Crystal record: Ba4In2AlGaO10 (Imm2)

Ba4In2AlGaO10 was built from Ba2InGaO5 (Ima2) by replacing 50% of the Ga by Al in an ordered pattern.

We optimised the atoms and lattice with plane-wave PBEsol in our DFT code, keeping the symmetry. We then ran the hybrid HSE06 (our DFT code) on the result. For comparison we relaxed it with the machine-learned potential SevenNet-0.

Computing times, on virtual CPUs of a shared AMD EPYC server
Method | k-points | One run
PBEsol (our DFT code) | 4×4×4 | 67 s on 1 CPU
rMS-RPBEl (VASP) | 4×4×4 | not given
r2SCAN (our DFT code) | 4×4×4 | 38 s on 1 CPU
HSE06 (our DFT code) | 2×2×2 | 56 s on 1 CPU
DSH (our DFT code) | 2×2×2 | 65 s on 1 CPU
SevenNet-0 | n/a | under 1 s on 1 CPU
One run is the wall time to compute the 18-atom cell from scratch, at fixed geometry with those k-points, plus any analysis of its bands, orbitals and charges, which differs between methods. One run of DSH (our DFT code) leaves out the run for its permittivity.

{"space_group": "Imm2 (No. 44)", "abc_angstrom": [5.878, 15.325, 6.112], "angles": [90, 90, 90], "sites": [["O", "4c", 0.2547, 0, 0.249], ["O", "8e", 0.2498, 0.2383, 0.2548], ["O", "4d", 0, 0.1044, 0.5764], ["O", "4d", 0, 0.3998, 0.4364], ["Al", "2b", 0.5, 0, 0.0765], ["Ga", "2a", 0, 0, 0.4349], ["In", "4d", 0, 0.2518, 0.5046], ["Ba", "4d", 0, 0.3689, 0.0153], ["Ba", "4d", 0, 0.1305, 0.9971]]}

At 0 K, PBEsol finds no imaginary vibration at the zone centre.

Property | Method and value
Band gap (eV) | PBEsol gives 1.72, HSE06 gives 3.18
Formation energy (eV/atom) | PBEsol gives −2.445, SevenNet-0 gives −2.398
Volume per atom (Å³) | PBEsol gives 15.29, SevenNet-0 gives 16.14
Mean static permittivity | PBEsol gives 17.9
Bulk modulus (GPa) | PBEsol gives 110, SevenNet-0 gives 97
Harmonic-mean electron mass (m_e) | PBEsol gives 0.275

In PBEsol the gap is direct; the valence edge is mainly O p. The hybrid DSH in our DFT code disagrees on the band gap, giving 4.47 eV.